Relaxed structures: CsPbCl3

In CsPbCl3, every Pb atom was replaced by Cd, Sn or Hg. Each began in the structure of CsPbCl3, and the atoms and the lattice relaxed within its symmetry.

CsPbCl3 (Pm-3m), unstable to distortion according to a learned potential, relaxed in LDA (SIESTA):
{"group": "Pm-3m", "cell": {"a": 5.55}, "sites": [["Cl", "3c", 0, 0.5, 0.5], ["Cs", "1a", 0, 0, 0], ["Pb", "1b", 0.5, 0.5, 0.5]]}

CsCdCl3 (Pm-3m), relaxed in LDA (SIESTA):
{"group": "Pm-3m", "cell": {"a": 5.137}, "sites": [["Cd", "1b", 0.5, 0.5, 0.5], ["Cl", "3c", 0, 0.5, 0.5], ["Cs", "1a", 0, 0, 0]]}

CsSnCl3 (Pm-3m), unstable to distortion according to a learned potential, relaxed in r2SCAN (VASP):
{"group": "Pm-3m", "cell": {"a": 5.563}, "sites": [["Cl", "3c", 0, 0.5, 0.5], ["Cs", "1a", 0, 0, 0], ["Sn", "1b", 0.5, 0.5, 0.5]]}

CsSnCl3 (Pm-3m), unstable to distortion according to a learned potential, relaxed in PBEsol (GPAW):
{"group": "Pm-3m", "cell": {"a": 5.503}, "sites": [["Cl", "3c", 0, 0.5, 0.5], ["Cs", "1a", 0, 0, 0], ["Sn", "1b", 0.5, 0.5, 0.5]]}

CsSnCl3 (Pm-3m), unstable to distortion according to a learned potential, relaxed in LDA (SIESTA):
{"group": "Pm-3m", "cell": {"a": 5.448}, "sites": [["Cl", "3c", 0, 0.5, 0.5], ["Cs", "1a", 0, 0, 0], ["Sn", "1b", 0.5, 0.5, 0.5]]}

CsHgCl3 (Pm-3m), unstable to distortion according to a learned potential, relaxed in r2SCAN (VASP):
{"group": "Pm-3m", "cell": {"a": 5.33}, "sites": [["Cl", "3c", 0, 0.5, 0.5], ["Cs", "1a", 0, 0, 0], ["Hg", "1b", 0.5, 0.5, 0.5]]}

CsHgCl3 (Pm-3m), unstable to distortion according to a learned potential, relaxed in LDA (SIESTA):
{"group": "Pm-3m", "cell": {"a": 5.221}, "sites": [["Cl", "3c", 0, 0.5, 0.5], ["Cs", "1a", 0, 0, 0], ["Hg", "1b", 0.5, 0.5, 0.5]]}

CsHgCl3 (Pm-3m), held on the lattice of CsPbCl3, relaxed in r2SCAN (VASP):
{"group": "Pm-3m", "cell": {"a": 5.674}, "sites": [["Cl", "3c", 0, 0.5, 0.5], ["Cs", "1a", 0, 0, 0], ["Hg", "1b", 0.5, 0.5, 0.5]]}

CsHgCl3 (Pm-3m), held on the lattice of CsPbCl3, relaxed in PBEsol (GPAW):
{"group": "Pm-3m", "cell": {"a": 5.615}, "sites": [["Cl", "3c", 0, 0.5, 0.5], ["Cs", "1a", 0, 0, 0], ["Hg", "1b", 0.5, 0.5, 0.5]]}

CsHgCl3 (Pm-3m), held on the lattice of CsPbCl3, relaxed in LDA (SIESTA):
{"group": "Pm-3m", "cell": {"a": 5.557}, "sites": [["Cl", "3c", 0, 0.5, 0.5], ["Cs", "1a", 0, 0, 0], ["Hg", "1b", 0.5, 0.5, 0.5]]}
